Crystal record: SrCaNI (P-3m1)

This crystal was derived from SrCaNI (R-3m; itself a constructed crystal) by relaxing it anew from a structure of space group P-3m1.

The geometry is from HSE06 (VASP, 520 eV cutoff) under symmetry constraints. Values from r2SCAN (VASP), the machine-learned potential PET-OMat-S and PBEsol (VASP) follow a separate relaxation.

Computing times, on virtual CPUs of a shared Intel Xeon server
Method | k-points | One run
HSE06 (VASP) | 3×3×1 | 5 min on 1 CPU
PBEsol (VASP) | 7×7×2 | 98 s on 1 CPU
r2SCAN (VASP) | 7×7×2 | 3.7 min on 1 CPU
DD-PBE0 (VASP) | 4×4×1 | 2.5 min on 2 CPUs
PET-OMat-S | n/a | under 1 s on 1 CPU
One run is the wall time to compute the 8-atom cell from scratch, at fixed geometry with those k-points, plus any analysis of its bands, orbitals and charges, which differs between methods. One run of DD-PBE0 (VASP) leaves out the run for its permittivity. Semilocal runs correct the energies, forces and stresses of HSE06 (VASP) for a coarse k-mesh, and a single run's time leaves them out.

Spin-orbit coupling is left out of the properties listed below, though the crystal holds I. The formation energy's elemental references include the I2 molecule. The HSE06 k-mesh is coarse, which can put its gap about 0.1 eV off.

The crystal is trigonal, P-3m1 (No. 164), with a = 3.899 Å, c = 15.092 Å. Its sites are N 1a (0, 0, 0), 1b (0, 0, 1/2); Ca 2d (1/3, 2/3, 0.4220); Sr 2d (1/3, 2/3, 0.0884); I 2d (2/3, 1/3, 0.2614). Sr has 3 I at 3.45 and 3 N at 2.62 Å; Ca has 3 I at 3.31 and 3 N at 2.54 Å.

Property | HSE06 | r2SCAN | PET-OMat-S | PBEsol
Band gap (eV) | 3.05 | 2.43 | n/a | 2.00
Formation energy (eV/atom) | −1.217 | −1.405 | −1.202 | −1.294
Volume per atom (Å³) | 24.84 | 24.93 | 25.24 | 24.06
Bulk modulus (GPa) | 51 | 50 | 45 | 51
Harmonic-mean electron mass (m_e) | n/a | 0.701 | n/a | 0.671
Shear modulus (GPa) | 30 | 31 | 28 | 31
Debye temperature from elasticity (K) | 293 | 299 | 283 | 297
Highest TO phonon at Γ (cm⁻¹) | n/a | n/a | 418 | 437

In HSE06 the gap is indirect; the valence edge is mainly N p.

At 0 K, PBEsol finds no imaginary vibration at the zone centre.